Relaxed structures: Mg6Nb4O15F

A second F atom was put on O sites at different distances from the first, in F-doped Mg3Nb2O8. All runs used one cell of 26 atoms, in which the atoms and the lattice relaxed.

Mg6Nb4O15F (Cm), spin-polarized, relaxed in PBEsol:
{"group": "Cm", "cell": {"a": 11.642, "b": 6.133, "c": 10.361, "beta": 123.69}, "sites": [["F", "2a", 0.1247, 0, 0.7462], ["Mg", "2a", 0.0016, 0, 0.9982], ["Mg", "2a", 0.4981, 0, 0.5002], ["Mg", "4b", 0.2476, 0.254, 0.2478], ["Mg", "4b", 0.2588, 0.2516, 0.7513], ["Nb", "2a", 0.0739, 0.5, 0.8859], ["Nb", "2a", 0.0746, 0, 0.3915], ["Nb", "2a", 0.4097, 0.5, 0.5872], ["Nb", "2a", 0.4274, 0, 0.1133], ["O", "2a", 0.1178, 0.5, 0.236], ["O", "2a", 0.1225, 0, 0.2412], ["O", "2a", 0.1303, 0.5, 0.7444], ["O", "2a", 0.3711, 0, 0.2543], ["O", "2a", 0.3813, 0.5, 0.7604], ["O", "2a", 0.3836, 0, 0.7678], ["O", "2a", 0.3844, 0.5, 0.2753], ["O", "4b", 0.1263, 0.2465, 0.5137], ["O", "4b", 0.128, 0.255, 0.0084], ["O", "4b", 0.3649, 0.2363, 0.4863], ["O", "4b", 0.3739, 0.2463, 0.9917]]}

Mg3Nb2O7F (P1), close pair, spin-polarized, relaxed in PBEsol:
26
Lattice="-0.0291 -6.0928 0.0152 -3.2773 3.0428 -4.8467 7.1893 3.0915 -4.9518" pbc="T T T"
O 2.272 0.095 -8.558
O 2.216 3.101 -8.596
O 4.678 4.601 -8.553
O 4.671 1.596 -8.537
Mg 2.965 4.608 -7.392
Mg 2.968 1.611 -7.344
O 1.15 -1.415 -6.309
O 3.638 0.047 -6.126
O 1.286 1.543 -6.111
O 3.682 3.14 -6.147
O -1.634 -0.025 -5.978
Nb 0.423 3.108 -5.723
Nb 5.475 0.043 -5.591
Mg 1.894 -0.065 -4.921
Mg -3.233 -3.05 -4.808
Nb 3.749 -2.993 -4.315
Nb -1.613 0 -4.135
O 2.488 -1.677 -3.739
F 0.088 -3.089 -3.635
O 0.229 -0.009 -3.612
F 2.458 1.578 -3.602
Mg 1.013 -1.543 -2.366
Mg 0.89 -4.574 -2.318
O -0.782 -4.551 -1.169
O -0.745 -1.575 -1.186
O 1.725 0.006 -1.197

Mg3Nb2O7F (Cm), middle pair, relaxed in PBEsol:
{"group": "Cm", "cell": {"a": 12.304, "b": 5.9, "c": 10.341, "beta": 125.51}, "sites": [["F", "2a", 0.1475, 0, 0.7653], ["F", "2a", 0.3526, 0.5, 0.2348], ["Mg", "2a", 0, 0, 0], ["Mg", "2a", 0.5, 0, 0.5], ["Mg", "4b", 0.2442, 0.2451, 0.7615], ["Mg", "4b", 0.2558, 0.2549, 0.2385], ["Nb", "2a", 0.0502, 0.5, 0.8635], ["Nb", "2a", 0.2248, 0, 0.4731], ["Nb", "2a", 0.2752, 0.5, 0.5269], ["Nb", "2a", 0.4498, 0, 0.1365], ["O", "2a", 0.1246, 0.5, 0.7474], ["O", "2a", 0.1406, 0.5, 0.2683], ["O", "2a", 0.141, 0, 0.2486], ["O", "2a", 0.359, 0.5, 0.7514], ["O", "2a", 0.3594, 0, 0.7317], ["O", "2a", 0.3754, 0, 0.2526], ["O", "4b", 0.1126, 0.2578, 0.9976], ["O", "4b", 0.1379, 0.266, 0.5131], ["O", "4b", 0.3621, 0.234, 0.4869], ["O", "4b", 0.3874, 0.2422, 0.0024]]}

Mg3Nb2O7F (Cm), far pair, spin-polarized, relaxed in PBEsol:
{"group": "Cm", "cell": {"a": 11.497, "b": 6.187, "c": 10.204, "beta": 121.97}, "sites": [["F", "2a", 0.3752, 0, 0.7522], ["F", "2a", 0.3753, 0.5, 0.2521], ["Mg", "2a", 0.0012, 0.5, 0.5021], ["Mg", "2a", 0.0012, 0, 0.0021], ["Mg", "4b", 0.243, 0.2562, 0.7515], ["Mg", "4b", 0.243, 0.2439, 0.2514], ["Nb", "2a", 0.0867, 0.5, 0.9169], ["Nb", "2a", 0.0868, 0, 0.4169], ["Nb", "2a", 0.4244, 0, 0.1061], ["Nb", "2a", 0.4245, 0.5, 0.6062], ["O", "2a", 0.1146, 0.5, 0.218], ["O", "2a", 0.1146, 0, 0.7182], ["O", "2a", 0.1165, 0.5, 0.7425], ["O", "2a", 0.1165, 0, 0.2425], ["O", "2a", 0.3758, 0.5, 0.7594], ["O", "2a", 0.3759, 0, 0.2595], ["O", "4b", 0.1378, 0.236, 0.0147], ["O", "4b", 0.1378, 0.264, 0.5147], ["O", "4b", 0.3719, 0.245, 0.9852], ["O", "4b", 0.3719, 0.2551, 0.4852]]}
